Relaxed structures: InCuGa2O4

One point defect at a time was put into InCuGa2O4: Cu vacancy; Ga-on-Cu antisite; In vacancy. The perfect cell has 32 atoms. Its lattice was held, and the atoms relaxed.

InCuGa2O4 (C2/m), relaxed in r2SCAN:
{"group": "C2/m", "cell": {"a": 25.33, "b": 2.957, "c": 5.164, "beta": 101.42}, "sites": [["Cu", "4i", 0.1248, 0, 0.4598], ["Ga", "2a", 0, 0, 0], ["Ga", "2d", 0, 0.5, 0.5], ["Ga", "4i", 0.2473, 0.5, 0.7458], ["In", "4i", 0.1254, 0.5, 0.9658], ["O", "4i", 0.0361, 0.5, 0.8618], ["O", "4i", 0.0461, 0, 0.3832], ["O", "4i", 0.2047, 0, 0.5354], ["O", "4i", 0.2132, 0.5, 0.06]]}

InCuGa2O4 (C2/m), relaxed in PBEsol:
{"group": "C2/m", "cell": {"a": 25.286, "b": 2.965, "c": 5.162, "beta": 101.38}, "sites": [["Cu", "4i", 0.1247, 0, 0.4593], ["Ga", "2a", 0, 0, 0], ["Ga", "2d", 0, 0.5, 0.5], ["Ga", "4i", 0.2469, 0.5, 0.7451], ["In", "4i", 0.1255, 0.5, 0.9664], ["O", "4i", 0.0362, 0.5, 0.8615], ["O", "4i", 0.0465, 0, 0.3829], ["O", "4i", 0.2041, 0, 0.5347], ["O", "4i", 0.2133, 0.5, 0.0617]]}

A neutral Cu vacancy in InCuGa2O4 (C2/m), 32-atom cell, relaxed in r2SCAN:
31
Lattice="0 5.9131 0 1.1481 2.9565 -5.0345 -11.5461 -1.4783 -5.2049" pbc="T T T"
O -9.657 2.997 -9.225
O -9.659 5.873 -9.224
In -7.519 2.944 -8.808
In -7.537 5.906 -8.798
O -3.81 4.458 -6.968
O -3.811 7.37 -6.969
O -9.978 1.477 -6.672
O -10.03 4.436 -6.689
Ga -4.993 2.959 -6.398
Ga -4.999 5.913 -6.401
Cu -8.126 1.459 -6.253
Cu -8.152 4.454 -6.267
In -1.797 4.379 -6.07
In -1.796 7.447 -6.074
O -6.252 1.454 -5.825
O -6.26 4.461 -5.828
Ga -11.482 1.477 -5.282
Ga -11.528 4.436 -5.234
O -4.356 2.959 -4.572
O -4.198 5.914 -4.45
Ga -5.399 1.5 -3.86
Ga -5.402 4.417 -3.861
Cu -2.276 5.914 -3.939
O -0.173 2.957 -3.615
O -0.363 5.913 -3.577
O -6.548 0.002 -3.294
O -6.604 2.957 -3.274
Ga 0.565 4.425 -2.589
Ga 0.559 7.401 -2.59
O -0.691 1.495 -1.12
O -0.687 4.418 -1.12

A neutral Cu vacancy in InCuGa2O4 (C2/m), 32-atom cell, relaxed in PBEsol:
31
Lattice="0 5.9293 0 1.1502 2.9647 -5.0324 -11.527 -1.4823 -5.1936" pbc="T T T"
O -9.625 3.026 -9.223
O -9.629 5.905 -9.225
In -7.507 2.725 -8.779
In -7.526 5.686 -8.758
O -3.795 4.491 -6.958
O -3.796 7.408 -6.959
O -9.952 1.494 -6.672
O -10.005 4.463 -6.683
Ga -4.988 2.987 -6.393
Ga -4.991 5.95 -6.394
Cu -8.138 4.466 -6.252
Cu -8.111 1.458 -6.244
In -1.802 4.391 -6.011
In -1.798 7.486 -6.023
O -6.246 1.476 -5.813
O -6.256 4.493 -5.817
Ga -11.461 1.496 -5.287
Ga -11.499 4.464 -5.24
O -4.337 2.989 -4.568
O -4.176 5.952 -4.433
Ga -5.386 1.526 -3.855
Ga -5.389 4.449 -3.856
Cu -2.273 5.947 -3.926
O -0.171 2.98 -3.635
O -0.368 5.944 -3.586
O -6.543 0.024 -3.292
O -6.599 2.989 -3.272
Ga 0.57 4.45 -2.603
Ga 0.562 7.439 -2.603
O -0.698 1.516 -1.136
O -0.693 4.444 -1.137

A neutral Ga-on-Cu antisite in InCuGa2O4 (C2/m), 32-atom cell, relaxed in r2SCAN:
32
Lattice="0 5.9131 0 1.1481 2.9565 -5.0345 -11.5461 -1.4783 -5.2049" pbc="T T T"
Ga -10.359 7.379 -10.218
O -9.658 2.952 -9.164
O -9.656 5.887 -9.164
In -7.542 3.215 -8.771
In -7.536 6.169 -8.77
Ga -10.924 2.948 -7.7
Ga -10.916 5.894 -7.697
O -3.86 4.423 -6.975
O -3.86 7.38 -6.973
O -10.001 1.466 -6.628
O -10 4.422 -6.629
Ga -5.02 2.943 -6.396
Ga -4.999 5.899 -6.385
Cu -8.141 1.48 -6.226
Cu -8.135 4.447 -6.226
O -6.274 1.454 -5.809
O -6.27 4.431 -5.807
Ga 1.141 5.901 -5.011
O -4.374 2.941 -4.541
O -4.287 5.896 -4.506
Ga -2.186 2.807 -3.993
Cu -2.255 5.936 -4.018
Ga -5.464 1.465 -3.868
Ga -5.46 4.418 -3.867
O -0.199 2.943 -3.533
O -0.267 5.898 -3.548
O -6.605 -0.017 -3.286
O -6.619 2.94 -3.264
In -2.872 1.443 -1.46
In -2.857 4.403 -1.523
O -0.656 1.463 -1.057
O -0.657 4.428 -1.055

A neutral Ga-on-Cu antisite in InCuGa2O4 (C2/m), 32-atom cell, relaxed in PBEsol:
32
Lattice="0 5.9293 0 1.1502 2.9647 -5.0324 -11.527 -1.4823 -5.1936" pbc="T T T"
Ga -10.377 4.426 -10.207
O -9.621 2.952 -9.15
O -9.617 5.889 -9.15
In -7.532 3.396 -8.73
In -7.523 6.358 -8.731
Ga -10.9 2.948 -7.693
Ga -10.889 5.902 -7.689
O -3.855 4.424 -6.973
O -3.856 7.391 -6.969
O -9.975 1.464 -6.61
O -9.974 4.428 -6.614
Ga -5.018 2.94 -6.395
Ga -4.993 5.904 -6.382
Cu -8.128 1.489 -6.209
Cu -8.121 4.466 -6.209
O -6.27 1.449 -5.8
O -6.266 4.435 -5.797
Ga -11.481 4.426 -5.174
O -4.357 2.938 -4.537
O -4.262 5.9 -4.498
Ga -2.192 2.739 -3.991
Cu -2.248 5.953 -4.02
Ga -5.455 1.455 -3.868
Ga -5.451 4.418 -3.866
O -0.273 5.905 -3.556
O -0.191 2.943 -3.537
O -6.609 -0.031 -3.292
O -6.622 2.934 -3.268
In -2.846 4.393 -1.545
In -2.874 1.426 -1.427
O -0.654 1.458 -1.061
O -0.654 4.434 -1.057

A neutral In vacancy in InCuGa2O4 (C2/m), 32-atom cell, relaxed in r2SCAN:
31
Lattice="0 5.9131 0 1.1481 2.9565 -5.0345 -11.5461 -1.4783 -5.2049" pbc="T T T"
O -9.26 3.12 -9.092
O -9.261 5.868 -9.091
In -7.553 4.496 -8.709
Ga -10.754 0.068 -7.693
Ga -10.738 3.007 -7.691
O -4.052 7.43 -7.096
O -3.978 4.462 -7.024
O -9.888 1.535 -6.608
O -9.909 4.493 -6.595
Ga -5.163 2.99 -6.454
Ga -5.121 5.944 -6.421
Cu -8.111 1.525 -6.272
Cu -8.16 4.478 -6.133
O -6.353 1.516 -5.831
O -6.38 4.461 -5.806
Ga -11.387 1.537 -5.173
Ga -11.255 4.493 -5.125
O -4.548 3 -4.535
O -4.559 5.923 -4.528
Cu -2.646 3.242 -4.106
Cu -1.996 5.784 -3.956
Ga -5.609 1.495 -3.886
Ga -5.786 4.481 -3.915
O 0.118 3.019 -3.546
O -0.047 5.975 -3.529
O -7.024 0.126 -3.318
O -6.99 2.9 -3.32
In -2.774 4.481 -1.63
In -2.855 1.514 -1.343
O -0.516 1.525 -1.006
O -0.515 4.504 -1.003

A neutral In vacancy in InCuGa2O4 (C2/m), 32-atom cell, relaxed in PBEsol:
31
Lattice="0 5.9293 0 1.1502 2.9647 -5.0324 -11.527 -1.4823 -5.1936" pbc="T T T"
O -9.285 3.12 -9.07
O -9.288 5.879 -9.071
In -7.536 4.503 -8.705
Ga -10.776 0.052 -7.687
Ga -10.769 3.015 -7.686
O -4.016 7.458 -7.082
O -3.949 4.487 -7.005
O -9.881 1.533 -6.608
O -9.889 4.498 -6.584
Ga -5.116 3.011 -6.437
Ga -5.094 5.969 -6.424
Cu -8.101 1.526 -6.251
Cu -8.132 4.498 -6.134
O -6.325 1.524 -5.813
O -6.344 4.493 -5.781
Ga -11.413 1.533 -5.153
Ga -11.25 4.498 -5.107
O -4.453 3.022 -4.516
O -4.424 5.961 -4.507
Cu -2.458 3.045 -4.076
Cu -2.236 5.955 -4.012
Ga -5.56 1.519 -3.877
Ga -5.713 4.496 -3.903
O 0.025 3.017 -3.557
O -0.147 5.98 -3.544
O -6.956 0.134 -3.322
O -6.951 2.915 -3.318
In -2.82 1.524 -1.457
In -2.797 4.499 -1.523
O -0.528 1.514 -1.001
O -0.53 4.516 -1.003
